Relaxed structures: Pt4Ni3Al2

One point defect at a time was put into Pt4Ni3Al2: Ni vacancy (next to 4 Al and 8 Pt); Al-on-Ni antisite (next to 3 Al, 3 Ni and 6 Pt). The perfect cell has 36 atoms. Its lattice was held, and the atoms relaxed.

Pt4Ni3Al2 (C2/m), relaxed in r2SCAN:
{"group": "C2/m", "cell": {"a": 8.059, "b": 3.853, "c": 7.906, "beta": 103.87}, "sites": [["Al", "4i", 0.1726, 0.5, 0.2248], ["Ni", "2a", 0, 0, 0], ["Ni", "4i", 0.1595, 0.5, 0.5407], ["Pt", "4i", 0.0113, 0, 0.333], ["Pt", "4i", 0.166, 0.5, 0.8869]]}

Pt4Ni3Al2 (C2/m), relaxed in PBEsol:
{"group": "C2/m", "cell": {"a": 8.073, "b": 3.829, "c": 7.884, "beta": 104.46}, "sites": [["Al", "4i", 0.172, 0.5, 0.2251], ["Ni", "2a", 0, 0, 0], ["Ni", "4i", 0.1601, 0.5, 0.5421], ["Pt", "4i", 0.0105, 0, 0.3338], ["Pt", "4i", 0.166, 0.5, 0.8869]]}

A neutral Ni vacancy (next to 4 Al and 8 Pt) in Pt4Ni3Al2 (C2/m), 36-atom cell, spin-polarized, relaxed in r2SCAN:
{"group": "C2/m", "cell": {"a": 15.813, "b": 7.706, "c": 8.059, "beta": 103.87}, "sites": [["Al", "4i", 0.1108, 0, 0.6726], ["Al", "4i", 0.111, 0.5, 0.6773], ["Al", "8j", 0.1125, 0.2486, 0.1722], ["Ni", "2b", 0, 0.5, 0], ["Ni", "4h", 0, 0.2482, 0.5], ["Ni", "4i", 0.2296, 0.5, 0.339], ["Ni", "4i", 0.2298, 0, 0.3379], ["Ni", "8j", 0.2284, 0.2498, 0.8392], ["Pt", "4i", 0.0564, 0.5, 0.3367], ["Pt", "4i", 0.0573, 0, 0.3323], ["Pt", "4i", 0.1657, 0, 0.0112], ["Pt", "4i", 0.1662, 0.5, 0.0106], ["Pt", "8j", 0.0545, 0.2471, 0.8391], ["Pt", "8j", 0.1664, 0.2501, 0.5108]]}

A neutral Ni vacancy (next to 4 Al and 8 Pt) in Pt4Ni3Al2 (C2/m), 36-atom cell, spin-polarized, relaxed in PBEsol:
{"group": "C2/m", "cell": {"a": 15.768, "b": 7.657, "c": 8.073, "beta": 104.46}, "sites": [["Al", "4i", 0.1102, 0, 0.6703], ["Al", "4i", 0.1109, 0.5, 0.6748], ["Al", "8j", 0.1126, 0.2506, 0.1715], ["Ni", "2b", 0, 0.5, 0], ["Ni", "4h", 0, 0.2464, 0.5], ["Ni", "4i", 0.2287, 0.5, 0.34], ["Ni", "4i", 0.2299, 0, 0.3397], ["Ni", "8j", 0.228, 0.2488, 0.8399], ["Pt", "4i", 0.0562, 0.5, 0.336], ["Pt", "4i", 0.0582, 0, 0.3287], ["Pt", "4i", 0.166, 0, 0.013], ["Pt", "4i", 0.1671, 0.5, 0.0094], ["Pt", "8j", 0.055, 0.2472, 0.8376], ["Pt", "8j", 0.1668, 0.2498, 0.5104]]}

A neutral Al-on-Ni antisite (next to 3 Al, 3 Ni and 6 Pt) in Pt4Ni3Al2 (C2/m), 36-atom cell, relaxed in r2SCAN:
36
Lattice="0 -7.7055 0 8.0592 0 -0.0223 -1.8737 3.8528 7.6812" pbc="T T T"
Ni 4.027 -5.824 -0.001
Ni 4.027 -1.882 -0.001
Pt 6.498 -5.786 0.869
Pt 2.516 -3.853 0.867
Pt 6.498 -1.919 0.869
Pt 2.406 0 0.903
Al 0.937 -5.7 1.652
Al 5.011 -3.853 1.721
Al 0.937 -2.006 1.652
Al 4.99 0 1.706
Pt -0.432 0 2.543
Pt 3.491 -5.774 2.557
Pt -0.55 -3.853 2.573
Pt 3.491 -1.931 2.557
Ni 5.922 -5.796 3.505
Ni 1.877 -3.853 3.539
Ni 5.922 -1.909 3.505
Al 1.953 0 3.466
Ni 4.278 -3.853 4.145
Ni 0.267 -1.935 4.138
Ni 4.367 0 4.141
Ni 0.267 1.935 4.138
Pt 6.674 -3.853 5.093
Pt 2.661 -1.892 5.13
Pt 6.77 0 5.085
Pt 2.661 1.892 5.13
Al 1.192 -3.853 5.94
Al 5.209 -1.903 5.93
Al 5.209 1.903 5.93
Al 1.183 0 6.084
Pt 3.725 -3.853 6.794
Pt -0.32 -1.944 6.79
Pt 3.705 0 6.82
Pt -0.32 1.944 6.79
Ni 6.163 -3.853 7.635
Ni 6.188 0 7.646

A neutral Al-on-Ni antisite (next to 3 Al, 3 Ni and 6 Pt) in Pt4Ni3Al2 (C2/m), 36-atom cell, relaxed in PBEsol:
36
Lattice="0 -7.6572 0 8.0733 0 -0.0596 -1.9126 3.8286 7.6486" pbc="T T T"
Ni 4.034 -5.785 -0.018
Ni 4.034 -1.872 -0.018
Pt 6.504 -5.749 0.832
Pt 6.504 -1.908 0.832
Pt 2.511 -3.829 0.853
Pt 2.405 0 0.887
Al 0.924 -5.662 1.636
Al 0.924 -1.995 1.636
Al 5.006 -3.829 1.689
Al 4.984 0 1.679
Pt 3.479 -5.735 2.534
Pt 3.479 -1.922 2.534
Pt -0.457 0 2.534
Pt -0.571 -3.829 2.564
Ni 5.914 -5.759 3.447
Ni 5.914 -1.898 3.447
Al 1.937 0 3.441
Ni 1.862 -3.829 3.502
Ni 4.271 -3.829 4.115
Ni 0.251 -1.924 4.123
Ni 4.356 0 4.112
Ni 0.251 1.924 4.123
Pt 6.674 -3.829 5.027
Pt 6.768 0 5.017
Pt 2.652 -1.886 5.086
Pt 2.652 1.886 5.086
Al 1.169 -3.829 5.902
Al 5.198 -1.893 5.871
Al 5.198 1.893 5.871
Al 1.165 0 6.048
Pt 3.698 -3.829 6.745
Pt -0.352 -1.932 6.754
Pt 3.682 0 6.763
Pt -0.352 1.932 6.754
Ni 6.138 -3.829 7.562
Ni 6.161 0 7.571
